Relaxed structures from a DFT study of β-Ga2O3 (C2/m) with Si on 1.67% of the Ga sites (6.3×10²⁰ cm⁻³); periodic array of neutral dopants, site beside 4 O, at the undoped r2SCAN lattice

They can include metastable forms, forms that only their symmetry keeps from distorting, and reference structures, such as a clean host or a free molecule. Many lattices were held, and may come from another functional.

A doped cell (59 Ga, 90 O and 1 Si atoms), relaxed in r2SCAN on the undoped crystal's lattice:
150
Lattice="7.5168 7.5993 -5.6385 7.5168 -7.5993 -5.6385 -10.8679 0 -5.6456" pbc="T T T"
Ga 4.862 -0.004 -15.261
O 1.581 -0.005 -14.739
O 5.357 -0.006 -13.493
Ga 2.064 -3.036 -12.961
Ga 2.064 -0.003 -12.961
Ga 2.072 3.034 -12.956
O 3.07 -1.52 -12.676
O 9.205 -0.007 -12.669
O 3.072 1.514 -12.674
Ga -1.137 -3.04 -12.328
Ga 4.977 -1.52 -12.329
Ga -1.137 0.001 -12.328
Ga 11.099 0.014 -12.328
Ga 4.98 1.503 -12.334
Ga -1.137 3.041 -12.326
O 12.978 -0.017 -11.663
O 0.748 -3.045 -11.63
O 6.866 -1.52 -11.627
O 0.748 0.006 -11.63
O 6.866 1.525 -11.629
O 0.766 3.069 -11.617
O 10.929 -1.52 -10.989
O -1.301 -4.575 -10.925
O 4.809 -3.041 -10.934
O -1.312 -1.52 -10.919
O 4.809 0.002 -10.934
O -1.301 1.535 -10.925
O 10.935 1.523 -10.932
O 4.807 3.047 -10.937
O -1.317 4.564 -10.931
Ga 12.825 -1.52 -10.25
Ga 0.582 -4.564 -10.229
Ga 6.699 -3.038 -10.226
Ga 0.575 -1.52 -10.229
Ga 6.699 -0.001 -10.226
Ga 0.582 1.524 -10.229
Ga 12.819 1.524 -10.238
Ga 6.702 3.037 -10.225
Ga 0.56 4.577 -10.246
O -3.658 -6.087 -9.916
O 2.493 -4.592 -9.91
O -3.643 -3.041 -9.89
O 8.615 -3.042 -9.905
O 2.482 -1.52 -9.904
O -3.643 0.001 -9.89
O 8.615 0.002 -9.905
O 2.493 1.552 -9.91
O -3.658 3.047 -9.916
O 8.608 3.043 -9.898
O 2.582 4.715 -9.866
O -3.656 6.079 -9.919
Ga -2.65 -4.57 -9.633
Ga 3.476 -3.05 -9.622
Ga -2.642 -1.52 -9.601
Ga 9.616 -1.52 -9.626
Ga 3.476 0.01 -9.622
Ga -2.65 1.53 -9.633
Ga 9.611 1.524 -9.607
Ga 3.495 3.07 -9.621
Ga -2.655 4.564 -9.623
Si 3.477 6.079 -9.605
O 0.274 -6.109 -9.083
O -5.923 -4.556 -9.086
O 6.33 -4.56 -9.074
O 0.208 -3.044 -9.07
O -5.911 -1.52 -9.077
O 6.34 -1.52 -9.071
O 0.208 0.005 -9.07
O -5.923 1.516 -9.086
O 6.33 1.52 -9.074
O 0.274 3.069 -9.083
O 6.342 4.55 -9.063
O -5.936 4.565 -9.1
O 0.219 6.079 -9.08
O 3.901 6.079 -8.016
O -2.161 -4.579 -7.858
O -2.161 1.539 -7.858
O -2.16 4.566 -7.854
O 3.936 -6.084 -7.848
O 10.105 -4.564 -7.837
O 3.948 -3.041 -7.848
O -2.219 -1.52 -7.792
O 10.096 -1.52 -7.848
O 3.948 0.002 -7.848
O 10.105 1.525 -7.837
O 3.936 3.045 -7.848
O 10.097 4.56 -7.838
Ga 0.687 -6.08 -7.293
Ga 6.815 -4.557 -7.301
Ga 0.666 -3.033 -7.289
Ga -5.432 -1.52 -7.31
Ga 6.823 -1.52 -7.298
Ga 0.666 -0.007 -7.289
Ga -5.445 1.525 -7.317
Ga 6.815 1.517 -7.301
Ga 0.687 3.04 -7.293
Ga 6.831 4.553 -7.295
Ga 0.673 6.079 -7.298
O 7.822 -6.073 -7.011
O 1.67 -4.551 -7.006
O -4.446 -3.047 -6.99
O 7.822 -3.042 -7.01
O 1.673 -1.52 -7.004
O -4.446 0.007 -6.99
O 7.822 0.002 -7.01
O 1.67 1.511 -7.006
O -4.445 3.046 -7.036
O 7.822 3.033 -7.011
O 1.689 4.566 -7.031
O 7.82 6.079 -7.015
Ga 3.584 -4.55 -6.687
Ga -2.544 -3.08 -6.702
Ga -8.662 -1.52 -6.698
Ga 3.59 -1.52 -6.692
Ga -2.544 0.041 -6.702
Ga -8.653 1.518 -6.688
Ga 3.584 1.51 -6.687
Ga -2.537 3.057 -6.695
Ga 3.582 4.545 -6.69
O 5.478 -4.562 -5.996
O -0.689 -3.007 -5.98
O -6.762 -1.52 -5.987
O 5.485 -1.52 -5.992
O -0.689 -0.032 -5.98
O -6.751 1.49 -5.979
O 5.478 1.523 -5.996
O -0.651 3.035 -5.991
O 5.461 4.576 -6.025
O 3.425 -3.036 -5.289
O -8.834 -0.004 -5.292
O 3.425 -0.003 -5.289
O -2.71 1.512 -5.299
O 3.418 3.037 -5.293
O -2.822 -1.52 -5.092
Ga 5.314 -3.037 -4.597
Ga -0.822 -1.52 -4.557
Ga -6.957 -0.018 -4.607
Ga 5.314 -0.003 -4.597
Ga -0.815 1.523 -4.587
Ga 5.302 3.036 -4.599
O 1.09 -1.52 -4.251
O 1.091 1.516 -4.26
O -4.934 -0.155 -4.228
Ga 2.098 -3.038 -3.974
Ga 2.098 -0.002 -3.974
Ga -4.022 1.49 -3.982
Ga 2.095 3.036 -3.969
O -1.175 0.01 -3.425
O 2.58 0 -2.2
Ga -0.685 0.006 -1.657
